Crystal record: CuCrF5 (Pnma)

The starting structure is that of LiVF5 (Pnma), with V replaced by Cr, and Li replaced by Cu.

VASP relaxed the atoms and the lattice in PBE+U, with PBE PAW potentials (F, Cr_pv, Cu), a 520 eV cutoff, Gaussian smearing of 0.05 eV, U = 3.7 eV on Cr d and 4×3×3 k-points along the computed cell's own vectors. r2SCAN was run once at that geometry, with no U, from the same starting spins. Its potential for Cr has the 3p shell in the core. The spins are collinear and spin–orbit coupling is left out, so no moment has an orbital part. An atom's moment is the part within a sphere round it, so the atoms' moments needn't add up to the cell's. In a test, such moments on V to Ni lay typically 0.2 to 0.4 μB from measured ordered moments. In a test, a search of spin orders like the one below ended with antiparallel spins for three in four known antiferromagnets, and with parallel ones for seven in eight ferromagnets.

Computing times, on virtual CPUs of a shared Intel Xeon server
Method | k-points | Work | Runs | Total CPU time
PBE+U (VASP) | 4×3×3 | 1 cell of 28 atoms, relaxed | 7 | 6.2 h
r2SCAN (VASP) | 4×3×3 | 1 cell of 28 atoms, fixed geometry | 1 | 6 h
A total includes any relaxation, mostly from another method's geometry, and further runs for band edges, spin states, other properties or references, whose cells and meshes can differ.

A machine-learned potential finds that the relaxed structure, once disturbed, distorts and gains about 9 meV per atom or more. The PBE+U formation energy is against the pure elements, each relaxed by the same method but with no U on Cr. It includes the fitted corrections of Wang et al. (2021) that the Materials Project uses: −0.462 eV for each F and −1.999 eV for each Cr. In a test on known compounds, such values lay typically 0.05 eV per atom from measured enthalpies, and over 0.18 in one case of ten. It doesn't show whether the crystal is stable against other compounds.

Property | Method and value
Net spin moment of the 28-atom cell | PBE+U gives 16.00 μB, r2SCAN gives 16.00 μB
Formation energy | PBE+U gives −2.472 eV/atom
Volume | PBE+U gives 13.67 Å³ per atom

In PBE+U the state given has parallel spins, and a gap at the computed k-points. Its spins started with sizes of 4 μB on Cr and 1 μB on Cu. The crystal was first relaxed from a start with parallel spins, and two other patterns of signs were then tried at that geometry. The first state is the one given. The nearest other had antiparallel spins that cancel, and lay 16 meV per atom of Cr or Cu above it. An order that wasn't tried may lie lower. The relaxation kept the symmetry of the atoms and their starting spins. Any distortions of under 0.02 Å were then averaged out.

The crystal is orthorhombic, Pnma (No. 62), with a = 6.244 Å, b = 7.655 Å, c = 8.008 Å. These and the sites are of the conventional cell, and the computed one has 28 atoms.

Element | Site | Position | Spin moment in PBE+U (μB) | Spin moment in r2SCAN (μB)
F | 4c | 0.0250, 3/4, 0.0472 | 0.05 | 0.05
F | 4c | 0.0753, 1/4, 0.6096 | 0.06 | 0.06
F | 4c | 0.4364, 1/4, 0.2055 | 0.00 | 0.01
F | 8d | 0.2298, 0.5018, 0.3884 | 0.06 | 0.06
Cr | 4c | 0.2339, 1/4, 0.3983 | 2.96 | 2.91
Cu | 4c | 0.2294, 3/4, 0.4009 | 0.72 | 0.78